Relaxed structures: PbBi2O6

In PbBi2O6 at 7.5 GPa, every Pb atom was replaced by Sr, Cd, Sn or Ba. Each began in the structure of PbBi2O6, and the atoms and the lattice relaxed at 7.5 GPa within its symmetry.

PbBi2O6 (P-31m), at 7.5 GPa, relaxed in r2SCAN (VASP):
{"group": "P-31m", "cell": {"a": 5.579, "c": 4.939}, "sites": [["Bi", "2d", "1/3", "2/3", 0.5], ["O", "6k", 0, 0.3699, 0.268], ["Pb", "1a", 0, 0, 0]]}

SrBi2O6 (P-31m), at 7.5 GPa, relaxed in r2SCAN (VASP):
{"group": "P-31m", "cell": {"a": 5.528, "c": 5.033}, "sites": [["Bi", "2d", "1/3", "2/3", 0.5], ["O", "6k", 0, 0.3714, 0.2704], ["Sr", "1a", 0, 0, 0]]}

CdBi2O6 (P-31m), at 7.5 GPa, relaxed in r2SCAN (VASP):
{"group": "P-31m", "cell": {"a": 5.509, "c": 4.557}, "sites": [["Bi", "2d", "1/3", "2/3", 0.5], ["Cd", "1a", 0, 0, 0], ["O", "6k", 0, 0.3554, 0.2555]]}

CdBi2O6 (P-31m), at 7.5 GPa, relaxed in PBEsol (VASP):
{"group": "P-31m", "cell": {"a": 5.511, "c": 4.523}, "sites": [["Bi", "2d", "1/3", "2/3", 0.5], ["Cd", "1a", 0, 0, 0], ["O", "6k", 0, 0.3547, 0.2523]]}

SnBi2O6 (P-31m), at 7.5 GPa, relaxed in r2SCAN (VASP):
{"group": "P-31m", "cell": {"a": 5.609, "c": 4.355}, "sites": [["Bi", "2d", "1/3", "2/3", 0.5], ["O", "6k", 0, 0.3203, 0.2402], ["Sn", "1a", 0, 0, 0]]}

SnBi2O6 (P-31m), at 7.5 GPa, relaxed in PBEsol (VASP):
{"group": "P-31m", "cell": {"a": 5.614, "c": 4.326}, "sites": [["Bi", "2d", "1/3", "2/3", 0.5], ["O", "6k", 0, 0.3221, 0.2383], ["Sn", "1a", 0, 0, 0]]}

BaBi2O6 (P-31m), at 7.5 GPa, relaxed in r2SCAN (VASP):
{"group": "P-31m", "cell": {"a": 5.554, "c": 5.393}, "sites": [["Ba", "1a", 0, 0, 0], ["Bi", "2d", "1/3", "2/3", 0.5], ["O", "6k", 0, 0.3837, 0.2804]]}

BaBi2O6 (P-31m), at 7.5 GPa, relaxed in PBEsol (VASP):
{"group": "P-31m", "cell": {"a": 5.546, "c": 5.338}, "sites": [["Ba", "1a", 0, 0, 0], ["Bi", "2d", "1/3", "2/3", 0.5], ["O", "6k", 0, 0.3829, 0.2766]]}
